Relaxed structures: ScTe

In ScTe, one Sc atom in 24 was replaced by Mo or Hf. All runs used one cell of 48 atoms, in which the atoms and the lattice relaxed.

ScTe (P63/mmc), relaxed in HSE12s:
{"group": "P6_3/mmc", "cell": {"a": 4.144, "c": 6.822}, "sites": [["Sc", "2a", 0, 0, 0], ["Te", "2c", "1/3", "2/3", 0.25]]}

ScTe (P63/mmc), relaxed in HSE06:
{"group": "P6_3/mmc", "cell": {"a": 4.141, "c": 6.829}, "sites": [["Sc", "2a", 0, 0, 0], ["Te", "2c", "1/3", "2/3", 0.25]]}

Mo substituting for Sc in ScTe (P63/mmc), 1 in 24, relaxed in r2SCAN:
{"group": "R-3", "cell": {"a": 14.328, "c": 20.61}, "sites": [["Mo", "3a", 0, 0, 0], ["Sc", "3b", 0, 0, 0.5], ["Sc", "6c", 0, 0, 0.167], ["Sc", "6c", 0, 0, 0.3344], ["Sc", "9d", 0, 0.5, 0.5], ["Sc", "9e", 0, 0.5, 0], ["Sc", "18f", 0.003, 0.5019, 0.667], ["Sc", "18f", 0.0033, 0.5022, 0.8331], ["Te", "18f", 0.0002, 0.6672, 0.9166], ["Te", "18f", 0.0004, 0.1681, 0.5828], ["Te", "18f", 0.0008, 0.1625, 0.918], ["Te", "18f", 0.0013, 0.8339, 0.7488]]}

Mo substituting for Sc in ScTe (P63/mmc), 1 in 24, relaxed in PBEsol:
{"group": "R-3", "cell": {"a": 13.856, "c": 21.007}, "sites": [["Mo", "3a", 0, 0, 0], ["Sc", "3b", 0, 0, 0.5], ["Sc", "6c", 0, 0, 0.1714], ["Sc", "6c", 0, 0, 0.3361], ["Sc", "9d", 0, 0.5, 0.5], ["Sc", "9e", 0, 0.5, 0], ["Sc", "18f", 0.0053, 0.5025, 0.8339], ["Sc", "18f", 0.0086, 0.5052, 0.6676], ["Te", "18f", 0.0002, 0.6677, 0.9168], ["Te", "18f", 0.0013, 0.1597, 0.9162], ["Te", "18f", 0.0017, 0.1702, 0.5825], ["Te", "18f", 0.0032, 0.8338, 0.7469]]}

Mo substituting for Sc in ScTe (P63/mmc), 1 in 24, relaxed in HSE12s:
{"group": "R-3", "cell": {"a": 14.308, "c": 20.42}, "sites": [["Mo", "3a", 0, 0, 0], ["Sc", "3b", 0, 0, 0.5], ["Sc", "6c", 0, 0, 0.1654], ["Sc", "6c", 0, 0, 0.3345], ["Sc", "9d", 0, 0.5, 0.5], ["Sc", "9e", 0, 0.5, 0], ["Sc", "18f", 0.0012, 0.501, 0.6669], ["Sc", "18f", 0.0032, 0.502, 0.8329], ["Te", "18f", 0.0001, 0.6665, 0.5833], ["Te", "18f", 0.0002, 0.1678, 0.5826], ["Te", "18f", 0.0008, 0.1633, 0.9186], ["Te", "18f", 0.0009, 0.8343, 0.7493]]}

Mo substituting for Sc in ScTe (P63/mmc), 1 in 24, relaxed in HSE06:
{"group": "R-3", "cell": {"a": 14.257, "c": 20.522}, "sites": [["Mo", "3a", 0, 0, 0], ["Sc", "3b", 0, 0, 0.5], ["Sc", "6c", 0, 0, 0.1676], ["Sc", "6c", 0, 0, 0.3349], ["Sc", "9d", 0, 0.5, 0.5], ["Sc", "9e", 0, 0.5, 0], ["Sc", "18f", 0.0036, 0.5024, 0.6671], ["Sc", "18f", 0.0038, 0.5021, 0.8333], ["Te", "18f", 0.0002, 0.6672, 0.9166], ["Te", "18f", 0.0007, 0.1686, 0.5826], ["Te", "18f", 0.0009, 0.1619, 0.9177], ["Te", "18f", 0.0016, 0.8341, 0.7484]]}

Hf substituting for Sc in ScTe (P63/mmc), 1 in 24, relaxed in r2SCAN:
{"group": "R-3", "cell": {"a": 14.352, "c": 20.67}, "sites": [["Hf", "3a", 0, 0, 0], ["Sc", "3b", 0, 0, 0.5], ["Sc", "6c", 0, 0, 0.1665], ["Sc", "6c", 0, 0, 0.3333], ["Sc", "9d", 0, 0.5, 0.5], ["Sc", "9e", 0, 0.5, 0], ["Sc", "18f", 0.0001, 0.4997, 0.8338], ["Sc", "18f", 0.0028, 0.5014, 0.6667], ["Te", "18f", 0.0001, 0.8343, 0.0835], ["Te", "18f", 0.0001, 0.6671, 0.9166], ["Te", "18f", 0.0006, 0.8334, 0.7495], ["Te", "18f", 0.0007, 0.1673, 0.5835]]}

Hf substituting for Sc in ScTe (P63/mmc), 1 in 24, relaxed in PBEsol:
{"group": "R-3", "cell": {"a": 13.911, "c": 21.0}, "sites": [["Hf", "3a", 0, 0, 0], ["Sc", "3b", 0, 0, 0.5], ["Sc", "6c", 0, 0, 0.1709], ["Sc", "6c", 0, 0, 0.3333], ["Sc", "9d", 0, 0.5, 0.5], ["Sc", "9e", 0, 0.5, 0], ["Sc", "18f", 0.0002, 0.5009, 0.1653], ["Sc", "18f", 0.0085, 0.5043, 0.6667], ["Te", "18f", 0.0001, 0.3324, 0.0834], ["Te", "18f", 0.0004, 0.8367, 0.0857], ["Te", "18f", 0.0019, 0.8324, 0.7481], ["Te", "18f", 0.0023, 0.1686, 0.584]]}

Hf substituting for Sc in ScTe (P63/mmc), 1 in 24, relaxed in HSE12s:
{"group": "R-3", "cell": {"a": 14.185, "c": 20.805}, "sites": [["Hf", "3a", 0, 0, 0], ["Sc", "3b", 0, 0, 0.5], ["Sc", "6c", 0, 0, 0.1708], ["Sc", "6c", 0, 0, 0.3338], ["Sc", "9d", 0, 0.5, 0.5], ["Sc", "9e", 0, 0.5, 0], ["Sc", "18f", 0.0006, 0.4996, 0.8348], ["Sc", "18f", 0.0088, 0.5046, 0.6669], ["Te", "18f", 0, 0.6679, 0.9166], ["Te", "18f", 0.0001, 0.8366, 0.0858], ["Te", "18f", 0.002, 0.8328, 0.7477], ["Te", "18f", 0.0021, 0.1688, 0.5837]]}

Hf substituting for Sc in ScTe (P63/mmc), 1 in 24, relaxed in HSE06:
{"group": "R-3", "cell": {"a": 14.171, "c": 20.839}, "sites": [["Hf", "3a", 0, 0, 0], ["Sc", "3b", 0, 0, 0.5], ["Sc", "6c", 0, 0, 0.1716], ["Sc", "6c", 0, 0, 0.3338], ["Sc", "9d", 0, 0.5, 0.5], ["Sc", "9e", 0, 0.5, 0], ["Sc", "18f", 0.0007, 0.4995, 0.8349], ["Sc", "18f", 0.0097, 0.5051, 0.6669], ["Te", "18f", 0, 0.332, 0.0834], ["Te", "18f", 0.0001, 0.8371, 0.0861], ["Te", "18f", 0.0022, 0.8326, 0.7475], ["Te", "18f", 0.0023, 0.169, 0.5838]]}
